Relaxed structures: Ag2GeSiTe4

In Ag2GeSiTe4, every Te atom was replaced by S or Se. Each began in the structure of Ag2GeSiTe4, and the atoms and the lattice relaxed within its symmetry.

Ag2GeSiTe4 (Fmm2), relaxed in LDA (GPAW):
{"group": "Fmm2", "cell": {"a": 8.199, "b": 9.677, "c": 11.45}, "sites": [["Ag", "8b", 0.25, 0.25, 0.4992], ["Ge", "4a", 0, 0, 0.228], ["Si", "4a", 0, 0, 0.7574], ["Te", "8c", 0, 0.2256, 0.6529], ["Te", "8d", 0.2495, 0, 0.8919]]}

Ag2GeSiTe4 (Fmm2), relaxed in rMS-RPBEl (VASP):
{"group": "Fmm2", "cell": {"a": 8.373, "b": 9.815, "c": 12.068}, "sites": [["Ag", "8b", 0.25, 0.25, 0.0005], ["Ge", "4a", 0, 0, 0.233], ["Si", "4a", 0, 0, 0.7577], ["Te", "8c", 0, 0.2211, 0.6521], ["Te", "8d", 0.2453, 0, 0.8888]]}

Ag2GeSiS4 (Fmm2), relaxed in PBEsol (our DFT code):
{"group": "Fmm2", "cell": {"a": 7.048, "b": 8.679, "c": 10.843}, "sites": [["Ag", "8b", 0.25, 0.25, 0.4972], ["Ge", "4a", 0, 0, 0.2225], ["S", "8c", 0, 0.2068, 0.6629], ["S", "8d", 0.2486, 0, 0.8834], ["Si", "4a", 0, 0, 0.764]]}

Ag2GeSiS4 (Fmm2), relaxed in rMS-RPBEl (VASP):
{"group": "Fmm2", "cell": {"a": 7.165, "b": 8.795, "c": 11.218}, "sites": [["Ag", "8b", 0.25, 0.25, 0.4988], ["Ge", "4a", 0, 0, 0.2264], ["S", "8c", 0, 0.2032, 0.6636], ["S", "8d", 0.2446, 0, 0.8797], ["Si", "4a", 0, 0, 0.763]]}

Ag2GeSiS4 (Fmm2), relaxed in HSE06 (VASP):
{"group": "Fmm2", "cell": {"a": 7.072, "b": 8.776, "c": 11.211}, "sites": [["Ag", "8b", 0.25, 0.25, 0.4983], ["Ge", "4a", 0, 0, 0.2276], ["S", "8c", 0, 0.2028, 0.6648], ["S", "8d", 0.246, 0, 0.8788], ["Si", "4a", 0, 0, 0.7623]]}

Ag2GeSiS4 (Fmm2), relaxed in LDA (CP2K):
{"group": "Fmm2", "cell": {"a": 6.974, "b": 8.608, "c": 10.749}, "sites": [["Ag", "8b", 0.25, 0.25, 0.4972], ["Ge", "4a", 0, 0, 0.2224], ["S", "8c", 0, 0.207, 0.6626], ["S", "8d", 0.2492, 0, 0.8837], ["Si", "4a", 0, 0, 0.764]]}

Ag2GeSiSe4 (Fmm2), relaxed in PBEsol (our DFT code):
{"group": "Fmm2", "cell": {"a": 7.481, "b": 9.118, "c": 11.275}, "sites": [["Ag", "8b", 0.25, 0.25, 0.4974], ["Ge", "4a", 0, 0, 0.2249], ["Se", "8c", 0, 0.2134, 0.66], ["Se", "8d", 0.2498, 0, 0.8861], ["Si", "4a", 0, 0, 0.7617]]}

Ag2GeSiSe4 (Fmm2), relaxed in LDA (GPAW):
{"group": "Fmm2", "cell": {"a": 7.43, "b": 9.035, "c": 11.057}, "sites": [["Ag", "8b", 0.25, 0.25, 0.4972], ["Ge", "4a", 0, 0, 0.2229], ["Se", "8c", 0, 0.215, 0.6596], ["Se", "8d", 0.2489, 0, 0.3873], ["Si", "4a", 0, 0, 0.7623]]}

Ag2GeSiSe4 (Fmm2), relaxed in rMS-RPBEl (VASP):
{"group": "Fmm2", "cell": {"a": 7.607, "b": 9.198, "c": 11.662}, "sites": [["Ag", "8b", 0.25, 0.25, 0.499], ["Ge", "4a", 0, 0, 0.2295], ["Se", "8c", 0, 0.2103, 0.6597], ["Se", "8d", 0.2454, 0, 0.8829], ["Si", "4a", 0, 0, 0.7607]]}

Ag2GeSiSe4 (Fmm2), relaxed in HSE06 (VASP):
{"group": "Fmm2", "cell": {"a": 7.507, "b": 9.194, "c": 11.66}, "sites": [["Ag", "8b", 0.25, 0.25, 0.4984], ["Ge", "4a", 0, 0, 0.2295], ["Se", "8c", 0, 0.2091, 0.6616], ["Se", "8d", 0.2468, 0, 0.8817], ["Si", "4a", 0, 0, 0.7606]]}
